Relaxed structures: La2CoPtO6

In La2CoPtO6, one Co atom in 4 was replaced by In or Bi. All runs used one cell of 40 atoms, in which the atoms and the lattice relaxed.

La2CoPtO6 (P21/c), spin-polarized, relaxed in HSE06:
{"group": "P2_1/c", "cell": {"a": 5.544, "b": 5.737, "c": 9.637, "beta": 125.1}, "sites": [["Co", "2a", 0, 0, 0], ["La", "4e", 0.2636, 0.5518, 0.2503], ["O", "4e", 0.1634, 0.5268, 0.7533], ["O", "4e", 0.2534, 0.1996, 0.5463], ["O", "4e", 0.3519, 0.7115, 0.5492], ["Pt", "2d", 0.5, 0, 0.5]]}

La2CoPtO6 (P21/c), spin-polarized, relaxed in HISS:
{"group": "P2_1/c", "cell": {"a": 5.543, "b": 5.706, "c": 9.622, "beta": 125.14}, "sites": [["Co", "2a", 0, 0, 0], ["La", "4e", 0.2625, 0.5492, 0.2505], ["O", "4e", 0.1671, 0.525, 0.7543], ["O", "4e", 0.255, 0.2, 0.5451], ["O", "4e", 0.3501, 0.7133, 0.5477], ["Pt", "2d", 0.5, 0, 0.5]]}

In substituting for Co in La2CoPtO6 (P21/c), 1 in 4, spin-polarized, relaxed in r2SCAN:
{"group": "P-1", "cell": {"a": 8.02, "b": 8.04, "c": 9.725, "alpha": 113.21, "beta": 113.81, "gamma": 91.9}, "sites": [["Co", "1e", 0.5, 0.5, 0], ["Co", "2i", 0.2507, 0.7511, 0.4993], ["In", "1a", 0, 0, 0], ["La", "2i", 0.0927, 0.6376, 0.7427], ["La", "2i", 0.1057, 0.1654, 0.745], ["La", "2i", 0.4087, 0.3498, 0.2602], ["La", "2i", 0.4154, 0.8561, 0.2569], ["O", "2i", 0.0222, 0.3215, 0.5464], ["O", "2i", 0.062, 0.0919, 0.2544], ["O", "2i", 0.076, 0.2872, 0.0567], ["O", "2i", 0.158, 0.6849, 0.2464], ["O", "2i", 0.2247, 0.5234, 0.9524], ["O", "2i", 0.2249, 0.023, 0.546], ["O", "2i", 0.2745, 0.4769, 0.4546], ["O", "2i", 0.2835, 0.9829, 0.0555], ["O", "2i", 0.3422, 0.8174, 0.7528], ["O", "2i", 0.425, 0.4062, 0.749], ["O", "2i", 0.4303, 0.2219, 0.951], ["O", "2i", 0.4751, 0.1799, 0.4542], ["Pt", "1c", 0, 0.5, 0], ["Pt", "1d", 0.5, 0, 0], ["Pt", "2i", 0.2482, 0.2498, 0.5001]]}

In substituting for Co in La2CoPtO6 (P21/c), 1 in 4, spin-polarized, relaxed in PBEsol:
{"group": "P-1", "cell": {"a": 7.983, "b": 8.011, "c": 9.577, "alpha": 113.34, "beta": 112.88, "gamma": 93.31}, "sites": [["Co", "1e", 0.5, 0.5, 0], ["Co", "2i", 0.2476, 0.7472, 0.499], ["In", "1a", 0, 0, 0], ["La", "2i", 0.1514, 0.0873, 0.7406], ["La", "2i", 0.1647, 0.5986, 0.7453], ["La", "2i", 0.3441, 0.8969, 0.2573], ["La", "2i", 0.3605, 0.4248, 0.2522], ["O", "2i", 0.0185, 0.7235, 0.546], ["O", "2i", 0.0231, 0.2324, 0.9422], ["O", "2i", 0.0944, 0.5639, 0.2527], ["O", "2i", 0.1769, 0.9754, 0.4542], ["O", "2i", 0.1978, 0.1635, 0.2544], ["O", "2i", 0.2267, 0.9234, 0.9439], ["O", "2i", 0.2755, 0.5765, 0.047], ["O", "2i", 0.3224, 0.3465, 0.7523], ["O", "2i", 0.3245, 0.5261, 0.5468], ["O", "2i", 0.4055, 0.9315, 0.746], ["O", "2i", 0.4733, 0.2702, 0.0456], ["O", "2i", 0.478, 0.7774, 0.4534], ["Pt", "1c", 0, 0.5, 0], ["Pt", "1d", 0.5, 0, 0], ["Pt", "2i", 0.2525, 0.2513, 0.5011]]}

In substituting for Co in La2CoPtO6 (P21/c), 1 in 4, spin-polarized, relaxed in HSE06:
{"group": "P-1", "cell": {"a": 8.026, "b": 8.06, "c": 9.681, "alpha": 113.73, "beta": 112.97, "gamma": 92.5}, "sites": [["Co", "1e", 0.5, 0.5, 0], ["Co", "2i", 0.2492, 0.7494, 0.5012], ["In", "1a", 0, 0, 0], ["La", "2i", 0.1442, 0.5812, 0.7428], ["La", "2i", 0.1675, 0.1046, 0.7443], ["La", "2i", 0.3477, 0.4096, 0.2602], ["La", "2i", 0.3612, 0.9111, 0.2582], ["O", "2i", 0.0171, 0.7152, 0.9449], ["O", "2i", 0.0258, 0.2211, 0.5451], ["O", "2i", 0.0924, 0.0602, 0.2542], ["O", "2i", 0.1765, 0.4766, 0.4528], ["O", "2i", 0.185, 0.6555, 0.2436], ["O", "2i", 0.2156, 0.4275, 0.9472], ["O", "2i", 0.2902, 0.0769, 0.0588], ["O", "2i", 0.3125, 0.8435, 0.7575], ["O", "2i", 0.3243, 0.0211, 0.5471], ["O", "2i", 0.4045, 0.4273, 0.747], ["O", "2i", 0.4739, 0.2787, 0.455], ["O", "2i", 0.4787, 0.781, 0.051], ["Pt", "1c", 0, 0.5, 0], ["Pt", "1d", 0.5, 0, 0], ["Pt", "2i", 0.2491, 0.2483, 0.4993]]}

In substituting for Co in La2CoPtO6 (P21/c), 1 in 4, spin-polarized, relaxed in HISS:
{"group": "P-1", "cell": {"a": 8.0, "b": 8.039, "c": 9.661, "alpha": 113.78, "beta": 113.13, "gamma": 92.21}, "sites": [["Co", "1e", 0.5, 0.5, 0], ["Co", "2i", 0.2492, 0.7488, 0.501], ["In", "1a", 0, 0, 0], ["La", "2i", 0.1452, 0.582, 0.7439], ["La", "2i", 0.1652, 0.1041, 0.7442], ["La", "2i", 0.3486, 0.4078, 0.2589], ["La", "2i", 0.3617, 0.9092, 0.2583], ["O", "2i", 0.0179, 0.7161, 0.9475], ["O", "2i", 0.0262, 0.2209, 0.5436], ["O", "2i", 0.0933, 0.0628, 0.2537], ["O", "2i", 0.1769, 0.4764, 0.4529], ["O", "2i", 0.1828, 0.6541, 0.2425], ["O", "2i", 0.2147, 0.4279, 0.9485], ["O", "2i", 0.2887, 0.0738, 0.0561], ["O", "2i", 0.3157, 0.8438, 0.7583], ["O", "2i", 0.3228, 0.0203, 0.5455], ["O", "2i", 0.4047, 0.424, 0.7461], ["O", "2i", 0.4731, 0.278, 0.4555], ["O", "2i", 0.4806, 0.7813, 0.0494], ["Pt", "1c", 0, 0.5, 0], ["Pt", "1d", 0.5, 0, 0], ["Pt", "2i", 0.2489, 0.2481, 0.4987]]}

Bi substituting for Co in La2CoPtO6 (P21/c), 1 in 4, spin-polarized, relaxed in r2SCAN:
{"group": "P-1", "cell": {"a": 8.106, "b": 8.125, "c": 9.756, "alpha": 112.92, "beta": 113.52, "gamma": 92.82}, "sites": [["Bi", "1a", 0, 0, 0], ["Co", "1e", 0.5, 0.5, 0], ["Co", "2i", 0.2512, 0.7523, 0.4978], ["La", "2i", 0.0906, 0.6362, 0.7398], ["La", "2i", 0.1068, 0.1719, 0.7451], ["La", "2i", 0.4161, 0.3495, 0.265], ["La", "2i", 0.4219, 0.8543, 0.2589], ["O", "2i", 0.0221, 0.3245, 0.5502], ["O", "2i", 0.0596, 0.0986, 0.2681], ["O", "2i", 0.087, 0.3026, 0.0675], ["O", "2i", 0.1554, 0.6928, 0.2439], ["O", "2i", 0.2219, 0.5262, 0.9496], ["O", "2i", 0.2247, 0.0248, 0.549], ["O", "2i", 0.2768, 0.4779, 0.4582], ["O", "2i", 0.2931, 0.9785, 0.0603], ["O", "2i", 0.3426, 0.8155, 0.7532], ["O", "2i", 0.425, 0.2189, 0.9512], ["O", "2i", 0.4314, 0.4088, 0.7543], ["O", "2i", 0.475, 0.1797, 0.4566], ["Pt", "1c", 0, 0.5, 0], ["Pt", "1d", 0.5, 0, 0], ["Pt", "2i", 0.249, 0.2526, 0.5062]]}

Bi substituting for Co in La2CoPtO6 (P21/c), 1 in 4, spin-polarized, relaxed in PBEsol:
{"group": "P-1", "cell": {"a": 8.066, "b": 8.099, "c": 9.605, "alpha": 113.2, "beta": 112.54, "gamma": 94.26}, "sites": [["Bi", "1a", 0, 0, 0], ["Co", "1e", 0.5, 0.5, 0], ["Co", "2i", 0.2459, 0.7444, 0.4977], ["La", "2i", 0.1538, 0.0822, 0.7358], ["La", "2i", 0.1682, 0.5953, 0.7429], ["La", "2i", 0.3446, 0.8988, 0.2602], ["La", "2i", 0.3609, 0.4316, 0.2517], ["O", "2i", 0.0134, 0.7207, 0.5443], ["O", "2i", 0.0248, 0.2378, 0.9337], ["O", "2i", 0.0941, 0.5568, 0.2515], ["O", "2i", 0.1776, 0.978, 0.4567], ["O", "2i", 0.214, 0.172, 0.2685], ["O", "2i", 0.2322, 0.9144, 0.941], ["O", "2i", 0.2748, 0.5822, 0.0494], ["O", "2i", 0.321, 0.3492, 0.7582], ["O", "2i", 0.3284, 0.5281, 0.5506], ["O", "2i", 0.4048, 0.9326, 0.7454], ["O", "2i", 0.4678, 0.2661, 0.0447], ["O", "2i", 0.4765, 0.777, 0.4492], ["Pt", "1c", 0, 0.5, 0], ["Pt", "1d", 0.5, 0, 0], ["Pt", "2i", 0.258, 0.2551, 0.5076]]}

Bi substituting for Co in La2CoPtO6 (P21/c), 1 in 4, spin-polarized, relaxed in HSE06:
{"group": "P-1", "cell": {"a": 8.113, "b": 8.132, "c": 9.722, "alpha": 113.48, "beta": 112.78, "gamma": 93.08}, "sites": [["Bi", "1a", 0, 0, 0], ["Co", "1e", 0.5, 0.5, 0], ["Co", "2i", 0.2475, 0.7488, 0.5024], ["La", "2i", 0.1466, 0.5752, 0.7417], ["La", "2i", 0.1726, 0.1053, 0.7444], ["La", "2i", 0.3479, 0.4157, 0.2643], ["La", "2i", 0.3632, 0.9122, 0.2611], ["O", "2i", 0.0225, 0.7064, 0.941], ["O", "2i", 0.0278, 0.2222, 0.5488], ["O", "2i", 0.0996, 0.0587, 0.2687], ["O", "2i", 0.1763, 0.4755, 0.4546], ["O", "2i", 0.1869, 0.6553, 0.2431], ["O", "2i", 0.2122, 0.4211, 0.9474], ["O", "2i", 0.3048, 0.0862, 0.0696], ["O", "2i", 0.305, 0.8449, 0.7598], ["O", "2i", 0.3267, 0.0214, 0.551], ["O", "2i", 0.4083, 0.4326, 0.7519], ["O", "2i", 0.4751, 0.2803, 0.4588], ["O", "2i", 0.4784, 0.7834, 0.054], ["Pt", "1c", 0, 0.5, 0], ["Pt", "1d", 0.5, 0, 0], ["Pt", "2i", 0.252, 0.2492, 0.5054]]}

Bi substituting for Co in La2CoPtO6 (P21/c), 1 in 4, spin-polarized, relaxed in HISS:
{"group": "P-1", "cell": {"a": 8.082, "b": 8.113, "c": 9.714, "alpha": 113.59, "beta": 112.9, "gamma": 92.83}, "sites": [["Bi", "1a", 0, 0, 0], ["Co", "1e", 0.5, 0.5, 0], ["Co", "2i", 0.2477, 0.7488, 0.5024], ["La", "2i", 0.1465, 0.5768, 0.742], ["La", "2i", 0.1709, 0.1056, 0.7446], ["La", "2i", 0.3492, 0.4147, 0.2637], ["La", "2i", 0.3631, 0.91, 0.2608], ["O", "2i", 0.0223, 0.7066, 0.9428], ["O", "2i", 0.028, 0.222, 0.5475], ["O", "2i", 0.1002, 0.0605, 0.2686], ["O", "2i", 0.1775, 0.4756, 0.4551], ["O", "2i", 0.1842, 0.6538, 0.2421], ["O", "2i", 0.2127, 0.4231, 0.9491], ["O", "2i", 0.3039, 0.0849, 0.0673], ["O", "2i", 0.3077, 0.8462, 0.7609], ["O", "2i", 0.3256, 0.0212, 0.5502], ["O", "2i", 0.407, 0.4298, 0.7508], ["O", "2i", 0.4745, 0.2794, 0.4593], ["O", "2i", 0.4776, 0.7839, 0.0518], ["Pt", "1c", 0, 0.5, 0], ["Pt", "1d", 0.5, 0, 0], ["Pt", "2i", 0.2518, 0.2488, 0.5049]]}
